SrZn2CdGa (I4mm)

This crystal was derived from SrZn2InGa (I4mm) by replacing In by Cd.

r2SCAN: meta-GGA DFT (our DFT code), gave the structure
PBEsol: plane-wave DFT (our DFT code), relaxed for itself

Computing times, on virtual CPUs of a shared AMD EPYC server
Method | k-points | One run
r2SCAN (our DFT code) | 9×9×9 | 74 s on 1 CPU
PBEsol (our DFT code) | 9×9×9 | 45 s on 1 CPU
r2SCAN-L (VASP) | 9×9×9 | not given
r2SCAN+SOC (our DFT code) | 9×9×9 | 2 min on 1 CPU
HSE06 (our DFT code) | 7×7×7 | 51 s on 4 CPUs
HSEsol (our DFT code) | 7×7×7 | 70 s on 4 CPUs
One run is the wall time to compute the 5-atom cell from scratch, at fixed geometry with those k-points, plus any analysis of its bands, orbitals and charges, which differs between methods.

The plasma energy is the unscreened one, from the bands' slopes on the Fermi surface, which was sampled on a fine grid of its own, and not on the k-mesh. It is not the plasmon's energy, which is shifted by transitions between bands. Among metals that have been measured, Drude fits to optical data mostly come within 10% of such values for simple and noble metals. They are up to about 40% lower for transition metals and their compounds, and lower still for strongly correlated ones. The mean over directions is a root mean square. The product ρλ of resistivity and mean free path follows from the Fermi surface alone, which was sampled on a fine grid of its own, and not on the k-mesh. It assumes one mean free path λ for all electrons, and gives neither ρ nor λ by itself. The smaller it is, the less resistivity a thin film's or wire's surfaces add. As a guide to real films it is rough: among metals that have been measured, fits to resistivity against thickness match it for some, and are larger for most, at times tenfold. The mean over directions is a harmonic one.

Property | Method and value
Formation energy (eV/atom) | r2SCAN gives −0.305, PBEsol gives −0.269
Volume per atom (Å³) | r2SCAN gives 21.84, PBEsol gives 21.25
Drude plasma energy (mean over directions), in eV | r2SCAN gives 5.67, PBEsol gives 5.69
Resistivity times mean free path, ρλ (mean over directions), in 10⁻¹⁶ Ω m² | r2SCAN gives 12.9, PBEsol gives 12.3

It has no band gap in r2SCAN. It has none in HSE06 or HSEsol either.

At 0 K, the machine-learned potential PET-MAD-S 1.6 finds a vibration that is very soft or unstable.

data_SrZn2CdGa
_symmetry_space_group_name_H-M 'I4mm'
_symmetry_Int_Tables_number 107
_cell_length_a 4.442
_cell_length_b 4.442
_cell_length_c 11.067
_cell_angle_alpha 90
_cell_angle_beta 90
_cell_angle_gamma 90
loop_
_atom_site_label
_atom_site_fract_x
_atom_site_fract_y
_atom_site_fract_z
Zn1 0 0.5 0.2654
Ga1 0 0 0.3794
Sr1 0 0 0.0019
Cd1 0 0 0.625